Computed properties of Hf2WAl2Ga (C2/m)

Hf2WAl2Ga was built from Hf2WAl3 (R-3m) by replacing 33.3% of the Al by Ga in an ordered pattern.

How was it computed?
We optimised the atoms and lattice with plane-wave r2SCAN in our DFT code, keeping the symmetry. For comparison we relaxed it with the hybrid HSE06 (our DFT code) and PBEsol (our DFT code).

Computing times, on virtual CPUs of a shared AMD EPYC server
Method | k-points | One run
r2SCAN (our DFT code) | 9×9×9 | 1.8 min on 1 CPU
r2SCAN (VASP) | 9×9×9 | not given
PBEsol (our DFT code) | 9×9×9 | 74 s on 1 CPU
r2SCAN+SOC (our DFT code) | 9×9×9 | 2.3 min on 2 CPUs
HSE06 (our DFT code) | 7×7×7 | 73 s on 4 CPUs
HISS (our DFT code) | 7×7×7 | 68 s on 4 CPUs
One run is the wall time to compute the 6-atom cell from scratch, at fixed geometry with those k-points, plus any analysis of its bands, orbitals and charges, which differs between methods.

HSE06 tends to make a metal's bands too wide and its moments too large, so a GGA is often nearer to measurement. The density of states is a broadened average over interpolated bands, and can be 20% or more from the value at the Fermi level itself.

Where are the atoms?
data_Hf2WAl2Ga
_symmetry_space_group_name_H-M 'C2/m'
_symmetry_Int_Tables_number 12
_cell_length_a 9.042
_cell_length_b 5.253
_cell_length_c 5.297
_cell_angle_alpha 90
_cell_angle_beta 124.67
_cell_angle_gamma 90
loop_
_atom_site_label
_atom_site_fract_x
_atom_site_fract_y
_atom_site_fract_z
Ga1 0 0 0.5
Al1 0.25 0.25 0.5
Hf1 0.3711 0 0.1122
W1 0 0 0

What does the calculation predict?
Formation energy (eV/atom): r2SCAN gives −0.402, HSE06 gives −0.399, PBEsol gives −0.360
Volume per atom (Å³): r2SCAN gives 17.25, HSE06 gives 17.34, PBEsol gives 17.02
Bulk modulus (GPa): r2SCAN gives 156, HSE06 gives 155, PBEsol gives 154
Density of states within 0.4 eV of E_F (states/eV per atom): r2SCAN gives 0.53, HSE06 gives 0.43, PBEsol gives 0.60
Shear modulus (GPa): r2SCAN gives 103, HSE06 gives 102, PBEsol gives 96

It has no band gap in r2SCAN, and the states at the Fermi level are mainly Hf d and W d. It has none in HSE06 or HISS either.

What is known of its stability?
At 0 K, PBEsol finds no imaginary vibration at the zone centre. Its r2SCAN energy of mixing from Hf2WAl3 and Hf2WGa3 in the R-3m structure is −10 meV/atom.